Tetragonal HfTa2MoC4 from first principles

The starting structure is that of TaC (Fm-3m), with 1/4 of the Ta replaced by Mo and 1/4 of the Ta replaced by Hf in one ordered arrangement.

How was it computed?
Our DFT code relaxed the cell in r2SCAN, with our DFT code's soft PAW datasets, plane waves to 500 eV, Gaussian smearing of 0.1 eV. A copy was also relaxed with PBEsol (our DFT code), the machine-learned potential PET-MAD-S 1.6 and the hybrid HSE06 (our DFT code).

Computing times, on virtual CPUs of a shared AMD EPYC server
Method | k-points | One run
r2SCAN (our DFT code) | 12×12×12 | 2.2 min on 1 CPU
r2SCAN (VASP) | 12×12×12 | not given
PBEsol (our DFT code) | 12×12×12 | 79 s on 1 CPU
r2SCAN+rVV10+SOC (our DFT code) | 12×12×12 | 92 s on 4 CPUs
HSE06 (our DFT code) | 11×11×11 | 80 s on 16 CPUs
PET-MAD-S 1.6 | n/a | under 1 s on 1 CPU
PBEsol+DMFT (w2dynamics) | 8×8×8 | not given
One run is the wall time to compute the 8-atom cell from scratch, at fixed geometry with those k-points, plus any analysis of its bands, orbitals and charges, which differs between methods. DMFT's k-points and times are for primitive cells, which can have fewer atoms, and one run covers its bands and all the iterations of its loop.

The formation energy's elemental references include diamond-cubic C. HSE06 tends to make a metal's bands too wide and its moments too large, so a GGA is often nearer to measurement. The density of states is a broadened average over interpolated bands, and can be 20% or more from the value at the Fermi level itself.

What does the calculation predict?
Method | Formation energy (eV/atom) | Bulk modulus (GPa) | Density of states within 0.4 eV of E_F (states/eV per atom) | Shear modulus (GPa)
r2SCAN | −0.638 | n/a | 0.36 | n/a
PBEsol | −0.581 | 321 | 0.37 | 212
PET-MAD-S 1.6 | −0.635 | n/a | n/a | n/a
HSE06 | −0.593 | 326 | 0.30 | 221

What is known of its stability?
At 0 K, PBEsol finds no imaginary vibration at the zone centre, though PET-MAD-S 1.6 finds it unstable, with imaginary vibration at the zone centre (down to 33i cm⁻¹).

Where are the atoms?
The crystal is tetragonal (I-4m2). Its primitive cell in POSCAR format:
HfTa2MoC4
1.0
-2.2403 2.2403 4.4699
2.2403 -2.2403 4.4699
2.2403 2.2403 -4.4699
C Mo Hf Ta
4 1 1 2
Direct
0.2524 0.2524 0
0.0044 0.5044 0.5
0.7476 0.7476 0
0.4956 0.9956 0.5
0.75 0.25 0.5
0 0 0
0.5 0.5 0
0.25 0.75 0.5